Orthorhombic MnPt2Ni5 from first principles

MnPt2Ni5 was modelled from MnFe2Ni5 (Cmmm; itself made from Ni3Fe by substitution) by replacing Fe by Pt.

Method
VASP relaxed the cell in PBEsol, with PBE PAW potentials (Mn_pv, Ni, Pt), a 500 eV cutoff, Gaussian smearing of 0.1 eV. That geometry also served for SCAN (VASP) and LDA (GPAW). A copy was also relaxed with the machine-learned potential MACE-MPA-0.

Computing times, on virtual CPUs of a shared Intel Xeon server
Method | k-points | One run
PBEsol (VASP) | 9×9×8 | not given
LDA (GPAW) | 9×9×8 | 5.2 min on 8 CPUs
SCAN (VASP) | 9×9×8 | not given
MACE-MPA-0 | n/a | under 1 s on 1 CPU
One run is the wall time to compute the 8-atom cell from scratch, at fixed geometry with those k-points, plus any analysis of its bands, orbitals and charges, which differs between methods.

The formation energy's elemental references include antiferromagnetic fcc Mn. The density of states is a broadened average over interpolated bands, and can be 20% or more from the value at the Fermi level itself. The spins were started parallel, and another order may lie lower.

Properties
Formation energy (eV/atom): PBEsol gives −0.110, MACE-MPA-0 gives −0.137
Spin moment per atom (μB): PBEsol gives 0.88, SCAN gives 1.07, LDA gives 0.80
Volume per atom (Å³): PBEsol gives 11.91, MACE-MPA-0 gives 12.55
Bulk modulus (GPa): MACE-MPA-0 gives 199
Density of states at E_F (states/eV per atom): PBEsol gives 1.38, SCAN gives 0.69, LDA gives 1.54

It has no band gap in PBEsol, and the states at the Fermi level are mainly Ni d.

Stability
At 0 K, MACE-MPA-0 finds no imaginary vibration in a supercell of 64 atoms.

Structure
The crystal is orthorhombic (Cmmm). Its primitive cell in POSCAR format:
MnPt2Ni5
1.0
2.5649 -3.6227 0
2.5649 3.6227 0
0 0 5.1252
Mn Pt Ni
1 2 5
Direct
0 0 0.5
0 0 0
0.5 0.5 0.5
0.5 0.5 0
0 0.5 0.247
0.5 0 0.247
0.5 0 0.753
0 0.5 0.753